Relaxed structures: NbV2

Films of NbV2 with (10-10) faces were cut to different thicknesses. Each has the bulk's composition, and bare surfaces. The in-plane lattice was held at the bulk's, and all atoms relaxed.

The (10-10) surface of NbV2 (P63/mmc), 4.4 Å film, relaxed in r2SCAN:
12
Lattice="5.0913 0 0 0 8.0562 0 0 0 15.9593" pbc="T T F"
V 2.546 2.014 6.601
Nb 0 0.616 6.72
Nb 0 3.413 6.72
V 1.21 6.042 7.071
V 3.881 6.042 7.071
V 2.546 0 7.98
V 2.546 4.028 7.98
V 1.21 2.014 8.889
V 3.881 2.014 8.889
Nb 0 4.644 9.239
Nb 0 7.441 9.239
V 2.546 6.042 9.358

The (10-10) surface of NbV2 (P63/mmc), 4.4 Å film, relaxed in PBEsol:
12
Lattice="5.0461 0 0 0 8.0076 0 0 0 15.9593" pbc="T T F"
V 2.523 2.002 6.609
Nb 0 0.625 6.743
Nb 0 3.379 6.743
V 1.199 6.006 7.054
V 3.847 6.006 7.054
V 2.523 0 7.98
V 2.523 4.004 7.98
V 1.199 2.002 8.905
V 3.847 2.002 8.905
Nb 0 4.629 9.216
Nb 0 7.383 9.216
V 2.523 6.006 9.35

The (10-10) surface of NbV2 (P63/mmc), 8.7 Å film, relaxed in r2SCAN:
24
Lattice="5.0913 0 0 0 8.0562 0 0 0 20.3286" pbc="T T F"
V 2.546 2.014 6.502
Nb 0 0.593 6.675
Nb 0 3.435 6.675
V 1.159 6.042 7.19
V 3.932 6.042 7.19
V 2.546 0.004 7.931
V 2.546 4.024 7.931
V 1.273 2.014 8.773
V 3.819 2.014 8.773
Nb 0 4.506 9.43
V 2.546 6.042 9.378
Nb 0 7.578 9.43
Nb 2.546 0.478 10.899
Nb 2.546 3.55 10.899
V 0 2.014 10.95
V 1.273 6.042 11.556
V 3.818 6.042 11.556
V 0 4.032 12.398
V 0 8.052 12.398
V 1.386 2.014 13.138
V 3.705 2.014 13.138
Nb 2.546 4.621 13.653
Nb 2.546 7.463 13.653
V 0 6.042 13.827

The (10-10) surface of NbV2 (P63/mmc), 8.7 Å film, relaxed in PBEsol:
24
Lattice="5.0461 0 0 0 8.0076 0 0 0 20.3286" pbc="T T F"
V 2.523 2.002 6.526
Nb 0 0.589 6.725
Nb 0 3.415 6.725
V 1.141 6.006 7.214
V 3.905 6.006 7.214
V 2.523 0.009 7.946
V 2.523 3.995 7.946
V 1.261 2.002 8.799
V 3.785 2.002 8.799
Nb 0 4.478 9.439
V 2.523 6.006 9.383
Nb 0 7.533 9.439
Nb 2.523 0.474 10.89
V 0 2.002 10.945
Nb 2.523 3.529 10.89
V 1.262 6.006 11.529
V 3.784 6.006 11.529
V 0 4.013 12.383
V 0 7.998 12.383
V 1.382 2.002 13.115
V 3.664 2.002 13.115
Nb 2.523 4.593 13.604
Nb 2.523 7.419 13.604
V 0 6.006 13.802

The (10-10) surface of NbV2 (P63/mmc), 13.1 Å film, relaxed in r2SCAN:
36
Lattice="5.0913 0 0 0 8.0562 0 0 0 24.6979" pbc="T T F"
V 2.546 2.014 6.487
Nb 0 0.591 6.657
Nb 0 3.437 6.657
V 1.161 6.042 7.171
V 3.93 6.042 7.171
V 2.546 4.035 7.912
V 2.546 8.049 7.912
V 1.276 2.014 8.752
V 3.815 2.014 8.752
Nb 0 4.522 9.399
V 2.546 6.042 9.392
Nb 0 7.562 9.399
Nb 2.546 0.481 10.868
V 0 2.014 10.886
Nb 2.546 3.547 10.868
V 1.298 6.042 11.607
V 3.793 6.042 11.607
V 0 0 12.349
V 0 4.028 12.349
V 1.298 2.014 13.091
V 3.793 2.014 13.091
Nb 2.546 4.509 13.83
V 0 6.042 13.812
Nb 2.546 7.575 13.83
Nb 0 0.494 15.299
V 2.546 2.014 15.306
Nb 0 3.534 15.299
V 1.276 6.042 15.945
V 3.815 6.042 15.945
V 2.546 0.007 16.786
V 2.546 4.021 16.786
V 1.161 2.014 17.527
V 3.93 2.014 17.527
Nb 0 4.619 18.041
Nb 0 7.465 18.041
V 2.546 6.042 18.211

The (10-10) surface of NbV2 (P63/mmc), 13.1 Å film, relaxed in PBEsol:
36
Lattice="5.0461 0 0 0 8.0076 0 0 0 24.6979" pbc="T T F"
V 2.523 2.002 6.529
Nb 0 0.583 6.724
Nb 0 3.421 6.724
V 1.147 6.006 7.203
V 3.899 6.006 7.203
V 2.523 4.01 7.95
V 2.523 8.001 7.95
V 1.264 2.002 8.791
V 3.782 2.002 8.791
Nb 0 4.499 9.428
V 2.523 6.006 9.415
Nb 0 7.512 9.428
Nb 2.523 0.475 10.882
V 0 2.002 10.893
Nb 2.523 3.529 10.882
V 1.288 6.006 11.614
V 3.759 6.006 11.614
V 0 0 12.349
V 0 4.004 12.349
V 1.288 2.002 13.084
V 3.759 2.002 13.084
Nb 2.523 4.479 13.816
V 0 6.006 13.805
Nb 2.523 7.533 13.816
Nb 0 0.495 15.27
V 2.523 2.002 15.283
Nb 0 3.509 15.27
V 1.264 6.006 15.906
V 3.782 6.006 15.906
V 2.523 0.006 16.747
V 2.523 3.998 16.747
V 1.147 2.002 17.495
V 3.899 2.002 17.495
Nb 0 4.587 17.974
Nb 0 7.425 17.974
V 2.523 6.006 18.169
